YAlTe2 (Pm)

The starting structure is a calculated one from the Alexandria database (agm003169497).

The geometry is from PBEsol (Quantum ESPRESSO, 50 Ry cutoff) under symmetry constraints. Values from the machine-learned potential PET-MAD-S 1.6, r2SCAN (VASP) and MS-PBEl (VASP) follow a separate relaxation.

Computing times, on virtual CPUs of a shared Intel Xeon server
Method | k-points | One run
PBEsol (Quantum ESPRESSO) | 7×7×5 | 4.6 min on 1 CPU
r2SCAN (VASP) | 7×7×5 | not given
MS-PBEl (VASP) | 7×7×5 | not given
HSE06 (VASP) | 4×4×3 | not given
PET-MAD-S 1.6 | n/a | under 1 s on 1 CPU
One run is the wall time to compute the 4-atom cell from scratch, at fixed geometry with those k-points, plus any analysis of its bands, orbitals and charges, which differs between methods. Semilocal runs correct the energies, forces and stresses of HSE06 (VASP) for a coarse k-mesh, and a single run's time leaves them out.

The relaxed crystal lies within 0.1 Å of the higher symmetry Amm2. In a test of crystals so near a higher symmetry, about one in twenty had stopped over 1 meV per atom short of its minimum. Spin-orbit coupling is left out of the properties listed below, though the crystal holds Te. MS-PBEl is a meta-GGA “made simple”, meant for molecules on metals. A review of the runs doubts the volume per atom and band gap from r2SCAN (VASP) and MS-PBEl (VASP), as this method may have relaxed the cell to another structure than the given one.

The crystal is monoclinic (Pm). Its primitive cell in JSON:
{"lattice_angstrom": [[4.161, 0.0, -0.0064], [0.0, 4.2545, 0.0], [-2.0725, 0.0, 5.764]], "species": ["Al", "Y", "Te", "Te"], "fractional": [[0.2023, 0.5, 0.3793], [0.0155, 0.0, 0.9975], [0.721, 0.0, 0.41], [0.4377, 0.5, 0.8419]]}

At 0 K, PBEsol finds no imaginary vibration at the zone centre, though PET-MAD-S 1.6 finds it unstable, with imaginary vibration in a supercell of 32 atoms (down to 25i cm⁻¹).

Band gap (eV): PBEsol gives 0.00, r2SCAN gives 0.11
Formation energy (eV/atom): PBEsol gives −0.969, PET-MAD-S 1.6 gives −1.086, r2SCAN gives −1.068, MS-PBEl gives −0.978
Volume per atom (Å³): PBEsol gives 25.50, PET-MAD-S 1.6 gives 26.99, r2SCAN gives 26.88, MS-PBEl gives 26.75
Bulk modulus (GPa): PBEsol gives 61, PET-MAD-S 1.6 gives 52, r2SCAN gives 53
Shear modulus (GPa): PBEsol gives 40, PET-MAD-S 1.6 gives 30, r2SCAN gives 36
Debye temperature from elasticity (K): PBEsol gives 289, PET-MAD-S 1.6 gives 253, r2SCAN gives 274

It has no band gap in PBEsol.